Crystal record: SrMgP2O7 (C2)

This crystal was derived from Sr2P2O7 (C2/m) by replacing 50% of the Sr by Mg in an ordered pattern.

Method
PBEsol: plane-wave DFT (VASP), gave the structure
HSE06: hybrid DFT (Quantum ESPRESSO), at the PBEsol geometry
SevenNet-0+D3(BJ): machine-learned potential, relaxed for itself

Computing times, on virtual CPUs of a shared Intel Xeon server
Method | k-points | One run
PBEsol (VASP) | 5×5×5 | not given
r2SCAN (VASP) | 5×5×5 | not given
HSE06 (Quantum ESPRESSO) | 3×3×3 | 9 min on 16 CPUs
DD-r2SCANH (VASP) | 3×3×3 | not given
HSE06+BSE (VASP) | 4×4×5 | not given
SevenNet-0+D3(BJ) | n/a | under 1 s on 1 CPU
One run is the wall time to compute the 11-atom cell from scratch, at fixed geometry with those k-points, plus any analysis of its bands, orbitals and charges, which differs between methods. One run of DD-r2SCANH (VASP) leaves out the run for its permittivity. The time of a method with +BSE in its name includes its semilocal bands and screening, but not the run whose gap it borrows.

The HSE06 k-mesh misses a band edge, which was reached by a step of 0.08 eV along the PBEsol bands. The formation energy's elemental references include orthorhombic P.

Structure
The crystal is monoclinic (C2). Its primitive cell in fractional coordinates:
a, b, c = 5.51, 5.51, 4.602 Å; α, β, γ = 94.98°, 94.98°, 103.91°
O 0.0703 0.9297 0.5
O 0.3465 0.3539 0.7073
O 0.6461 0.6535 0.2927
O 0.0265 0.3276 0.2565
O 0.8596 0.597 0.7804
O 0.6724 0.9735 0.7435
O 0.403 0.1404 0.2196
P 0.2154 0.2096 0.4178
P 0.7904 0.7846 0.5822
Mg 0.683 0.317 0
Sr 0.2867 0.7133 0

Properties
Property | PBEsol | HSE06 | SevenNet-0+D3(BJ)
Band gap (eV) | 5.07 | 6.94 | n/a
Formation energy (eV/atom) | −2.731 | n/a | −2.741
Volume per atom (Å³) | 12.21 | n/a | 12.27
Mean static permittivity | 9.4 | n/a | n/a

In PBEsol the gap is indirect; the valence edge is mainly O p. The hybrid DD-r2SCANH in the program VASP disagrees on the band gap, giving 9.15 eV. Excitons were added by the Bethe-Salpeter equation (HSE06+BSE, in VASP), on PBEsol bands moved rigidly to the gap of HSE06. In tests, such excitons' binding energies lay up to 35% above those of published calculations. The ions are held still. In a polar crystal their screening weakens the real binding, at times severalfold if it is well under 1 eV. The equation's k-mesh and limited bands can put its refractive index 5% off, or 10% near the absorption edge. HSE06's gap is often 1 to 3 eV too narrow in a wide-gap crystal, and about 1 eV in a thin film, which puts the excitons too low by as much, and an index up to 15% too high. In HSE06+BSE, the lowest direct exciton's binding energy is 0.92 eV, the lowest bright exciton's energy is 6.19 eV and the mean refractive index at 589 nm is 1.74. The binding energy counts from the smallest direct gap, and that exciton is bright.

Stability
At 0 K, PBEsol finds no imaginary vibration at the zone centre. Its PBEsol energy of mixing from Sr2P2O7 and Mg2P2O7 in the C2/m structure is +13 meV/atom.